Relaxed structures: NbTaSi2

In NbTaSi2 at 2.5 GPa, every Nb atom was replaced by Zr, Mo or Hf. Each began in the structure of NbTaSi2, and the atoms and the lattice relaxed at 2.5 GPa within its symmetry.

MoTaSi2 (Pmm2), at 2.5 GPa, relaxed in r2SCAN:
{"group": "Pmm2", "cell": {"a": 4.536, "b": 7.578, "c": 6.834}, "sites": [["Mo", "1a", 0, 0, 0.2378], ["Mo", "1a", 0, 0, 0.7642], ["Mo", "1b", 0, 0.5, 0.7439], ["Mo", "1c", 0.5, 0, 0.5035], ["Si", "2g", 0, 0.2399, 0.5051], ["Si", "2g", 0, 0.2514, 0.9932], ["Si", "2h", 0.5, 0.2457, 0.7469], ["Si", "2h", 0.5, 0.2467, 0.2545], ["Ta", "1b", 0, 0.5, 0.252], ["Ta", "1c", 0.5, 0, 0.9999], ["Ta", "1d", 0.5, 0.5, 0.5019], ["Ta", "1d", 0.5, 0.5, 0.9976]]}

MoTaSi2 (Pmm2), at 2.5 GPa, relaxed in PBE:
{"group": "Pmm2", "cell": {"a": 4.569, "b": 7.612, "c": 6.876}, "sites": [["Mo", "1a", 0, 0, 0.2343], ["Mo", "1a", 0, 0, 0.7678], ["Mo", "1b", 0, 0.5, 0.7422], ["Mo", "1c", 0.5, 0, 0.5036], ["Si", "2g", 0, 0.2372, 0.5048], ["Si", "2g", 0, 0.2531, 0.9934], ["Si", "2h", 0.5, 0.2456, 0.7469], ["Si", "2h", 0.5, 0.2465, 0.2546], ["Ta", "1b", 0, 0.5, 0.2533], ["Ta", "1c", 0.5, 0, 0], ["Ta", "1d", 0.5, 0.5, 0.5019], ["Ta", "1d", 0.5, 0.5, 0.9976]]}

HfTaSi2 (Pmm2), at 2.5 GPa, relaxed in r2SCAN:
{"group": "Pmm2", "cell": {"a": 4.669, "b": 7.525, "c": 7.367}, "sites": [["Hf", "1a", 0, 0, 0.2454], ["Hf", "1a", 0, 0, 0.7549], ["Hf", "1b", 0, 0.5, 0.7486], ["Hf", "1c", 0.5, 0, 0.5009], ["Si", "2g", 0, 0.2522, 0.496], ["Si", "2g", 0, 0.2551, 0.0025], ["Si", "2h", 0.5, 0.2513, 0.2472], ["Si", "2h", 0.5, 0.2549, 0.7544], ["Ta", "1b", 0, 0.5, 0.2497], ["Ta", "1c", 0.5, 0, 0.001], ["Ta", "1d", 0.5, 0.5, 0.0053], ["Ta", "1d", 0.5, 0.5, 0.494]]}

HfTaSi2 (Pmm2), at 2.5 GPa, relaxed in PBE:
{"group": "Pmm2", "cell": {"a": 4.692, "b": 7.553, "c": 7.413}, "sites": [["Hf", "1a", 0, 0, 0.2454], ["Hf", "1a", 0, 0, 0.7548], ["Hf", "1b", 0, 0.5, 0.7486], ["Hf", "1c", 0.5, 0, 0.5009], ["Si", "2g", 0, 0.2521, 0.4961], ["Si", "2g", 0, 0.2551, 0.0025], ["Si", "2h", 0.5, 0.2513, 0.2472], ["Si", "2h", 0.5, 0.2548, 0.7543], ["Ta", "1b", 0, 0.5, 0.2499], ["Ta", "1c", 0.5, 0, 0.001], ["Ta", "1d", 0.5, 0.5, 0.0053], ["Ta", "1d", 0.5, 0.5, 0.494]]}
